Relaxed structures: Co2Pd2Ni

In Co2Pd2Ni, every Ni atom was replaced by Cu or Pt. Each began in the structure of Co2Pd2Ni, and the atoms and the lattice relaxed within its symmetry.

Co2Pd2Ni (I4mm), spin-polarized, relaxed in LDA (our DFT code) (doubtful):
{"group": "I4mm", "cell": {"a": 2.582, "c": 17.686}, "sites": [["Co", "2a", 0, 0, 0.0009], ["Co", "2a", 0, 0, 0.5878], ["Ni", "2a", 0, 0, 0.4117], ["Pd", "2a", 0, 0, 0.191], ["Pd", "2a", 0, 0, 0.8086]]}

Co2Pd2Cu (I4mm), spin-polarized, relaxed in LDA (our DFT code) (doubtful):
{"group": "I4mm", "cell": {"a": 2.614, "c": 17.5}, "sites": [["Co", "2a", 0, 0, 0.004], ["Co", "2a", 0, 0, 0.587], ["Cu", "2a", 0, 0, 0.4105], ["Pd", "2a", 0, 0, 0.1908], ["Pd", "2a", 0, 0, 0.8076]]}

Co2Pd2Pt (I4mm), held on the lattice of Co2Pd2Ni, spin-polarized, relaxed in PBEsol (VASP) (doubtful):
{"group": "I4mm", "cell": {"a": 2.609, "c": 17.852}, "sites": [["Co", "2a", 0, 0, 0.0097], ["Co", "2a", 0, 0, 0.5917], ["Pd", "2a", 0, 0, 0.1886], ["Pd", "2a", 0, 0, 0.799], ["Pt", "2a", 0, 0, 0.4109]]}
